Relaxed structures: Pb3ZrTi2O9

One point defect at a time was put into Pb3ZrTi2O9: O vacancy (site 5 of 6); Zr-on-Pb antisite (site 1 of 2). The perfect cell has 30 atoms. Its lattice was held, and the atoms relaxed.

Pb3ZrTi2O9 (Pmm2), relaxed in r2SCAN (VASP):
{"group": "Pmm2", "cell": {"a": 3.978, "b": 11.829, "c": 4.323}, "sites": [["O", "1b", 0, 0.5, 0.4767], ["O", "1c", 0.5, 0, 0.4858], ["O", "1d", 0.5, 0.5, 0.0274], ["O", "2g", 0, 0.1625, 0.4947], ["O", "2h", 0.5, 0.163, 0.9901], ["O", "2h", 0.5, 0.3231, 0.4899], ["Pb", "1a", 0, 0, 0.1316], ["Pb", "2g", 0, 0.3248, 0.1305], ["Ti", "2h", 0.5, 0.1623, 0.5828], ["Zr", "1d", 0.5, 0.5, 0.5731]]}

A neutral O vacancy (site 5 of 6) in Pb3ZrTi2O9 (Pmm2), 30-atom cell, relaxed in r2SCAN (VASP):
{"group": "Amm2", "cell": {"a": 11.829, "b": 7.957, "c": 8.645}, "sites": [["O", "2b", 0.5, 0, 0.2586], ["O", "4c", 0.1628, 0, 0.2514], ["O", "4c", 0.1641, 0, 0.7542], ["O", "4d", 0, 0.2484, 0.756], ["O", "4e", 0.5, 0.2444, 0.4893], ["O", "8f", 0.1631, 0.2435, 0.5049], ["O", "8f", 0.3251, 0.2485, 0.7535], ["Pb", "2a", 0, 0, 0.4347], ["Pb", "2a", 0, 0, 0.9336], ["Pb", "4c", 0.3196, 0, 0.4388], ["Pb", "4c", 0.3348, 0, 0.9297], ["Ti", "8f", 0.1625, 0.2491, 0.7083], ["Zr", "4e", 0.5, 0.2485, 0.2162]]}

A neutral Zr-on-Pb antisite (site 1 of 2) in Pb3ZrTi2O9 (Pmm2), 30-atom cell, spin-polarized, relaxed in r2SCAN (VASP):
30
Lattice="-3.9784 0 -4.3225 3.9784 0 -4.3225 0 -11.829 0" pbc="T T T"
Pb 0 -8.134 -8.063
Pb 0 -0.146 -7.956
Zr 0 -3.866 -7.742
O 0 -9.881 -6.418
O 0 -5.59 -6.259
O 0 -2.143 -6.34
Zr -2.076 -5.858 -6.17
Zr 2.076 -5.858 -6.17
Ti -1.965 -9.915 -6.099
Ti 1.965 -9.915 -6.099
Ti -2.116 -2.002 -6.105
Ti 2.116 -2.002 -6.105
O -2.538 -2.316 -4.377
O 2.538 -2.316 -4.377
O -2.019 -9.847 -4.292
O 2.019 -9.847 -4.292
O -2.554 -5.478 -4.292
O 2.554 -5.478 -4.292
Pb 0 -3.813 -3.969
Pb 0 -8.156 -3.776
Pb 0 -11.747 -3.704
O 0 -5.837 -2.645
O -2.062 -3.852 -2.364
O 2.062 -3.852 -2.364
O 0 -1.962 -2.432
O 0 -9.883 -2.221
O -1.992 -7.895 -2.196
O 1.992 -7.895 -2.196
O -1.981 -0.061 -2.198
O 1.981 -0.061 -2.198

A neutral Zr-on-Pb antisite (site 1 of 2) in Pb3ZrTi2O9 (Pmm2), 30-atom cell, spin-polarized, relaxed in PBE (VASP):
30
Lattice="-3.9535 0 -4.6274 3.9535 0 -4.6274 0 -11.7715 0" pbc="T T T"
Pb 0 -8.026 -8.49
Pb 0 -0.13 -8.401
Zr 0 -3.856 -8.348
O 0 -9.834 -6.881
O 0 -5.578 -6.854
O 0 -2.161 -6.907
Zr -2.073 -5.799 -6.554
Zr 2.073 -5.799 -6.554
Ti -2.105 -2.021 -6.506
Ti 2.105 -2.021 -6.506
Ti -1.953 -9.864 -6.434
Ti 1.953 -9.864 -6.434
O -2.533 -2.367 -4.798
O 2.533 -2.367 -4.798
O -1.978 -9.803 -4.655
O 1.978 -9.803 -4.655
O -2.539 -5.408 -4.7
O 2.539 -5.408 -4.7
Pb 0 -3.798 -4.192
Pb 0 -8.097 -3.912
Pb 0 -11.68 -3.848
O 0 -5.784 -2.799
O -2.031 -3.837 -2.637
O 2.031 -3.837 -2.637
O 0 -1.996 -2.604
O 0 -9.833 -2.344
O -1.976 -7.848 -2.332
O 1.976 -7.848 -2.332
O -1.969 -0.067 -2.306
O 1.969 -0.067 -2.306
